Relaxed structures: CdHgSe2

In CdHgSe2, one Cd atom in 9 was replaced by Al, Ga or Au. All runs used one cell of 36 atoms, in which the atoms and the lattice relaxed.

Al substituting for Cd in CdHgSe2 (P3m1), 1 in 9, relaxed in PBEsol (VASP):
{"group": "R3m", "cell": {"a": 13.032, "c": 20.966}, "sites": [["Al", "3a", 0, 0, 0.1682], ["Cd", "3a", 0, 0, 0.4987], ["Cd", "3a", 0, 0, 0.8307], ["Cd", "18c", 0.002, 0.3338, 0.8331], ["Hg", "9b", 0.1092, 0.5546, 0.9983], ["Hg", "9b", 0.1095, 0.2189, 0.9994], ["Hg", "9b", 0.1108, 0.2215, 0.6649], ["Se", "3a", 0, 0, 0.2846], ["Se", "3a", 0, 0, 0.6248], ["Se", "3a", 0, 0, 0.9574], ["Se", "9b", 0.1026, 0.2052, 0.1303], ["Se", "9b", 0.1108, 0.5554, 0.4591], ["Se", "9b", 0.1108, 0.5554, 0.126], ["Se", "18c", 0.0008, 0.335, 0.6263]]}

Ga substituting for Cd in CdHgSe2 (P3m1), 1 in 9, relaxed in PBEsol (VASP):
{"group": "R3m", "cell": {"a": 13.026, "c": 20.997}, "sites": [["Cd", "3a", 0, 0, 0.499], ["Cd", "3a", 0, 0, 0.831], ["Cd", "18c", 0.0001, 0.3346, 0.4998], ["Ga", "3a", 0, 0, 0.1679], ["Hg", "9b", 0.1096, 0.2192, 0], ["Hg", "9b", 0.1097, 0.5548, 0.9981], ["Hg", "9b", 0.1109, 0.2219, 0.665], ["Se", "3a", 0, 0, 0.2858], ["Se", "3a", 0, 0, 0.6249], ["Se", "3a", 0, 0, 0.9574], ["Se", "9b", 0.104, 0.208, 0.1299], ["Se", "9b", 0.1107, 0.5554, 0.4591], ["Se", "9b", 0.1111, 0.2222, 0.459], ["Se", "18c", 0.0008, 0.3351, 0.6261]]}

Au substituting for Cd in CdHgSe2 (P3m1), 1 in 9, relaxed in PBEsol (VASP):
{"group": "R3m", "cell": {"a": 12.932, "c": 21.218}, "sites": [["Au", "3a", 0, 0, 0.1677], ["Cd", "3a", 0, 0, 0.5], ["Cd", "3a", 0, 0, 0.8331], ["Cd", "18c", 0.0009, 0.3311, 0.166], ["Hg", "9b", 0.1093, 0.2186, 0.3346], ["Hg", "9b", 0.1103, 0.5551, 0.3334], ["Hg", "9b", 0.1107, 0.5554, 0.6684], ["Se", "3a", 0, 0, 0.2874], ["Se", "3a", 0, 0, 0.6247], ["Se", "3a", 0, 0, 0.9578], ["Se", "9b", 0.1075, 0.215, 0.1262], ["Se", "9b", 0.1107, 0.5554, 0.1263], ["Se", "9b", 0.1107, 0.5554, 0.4588], ["Se", "18c", 0, 0.3323, 0.2909]]}
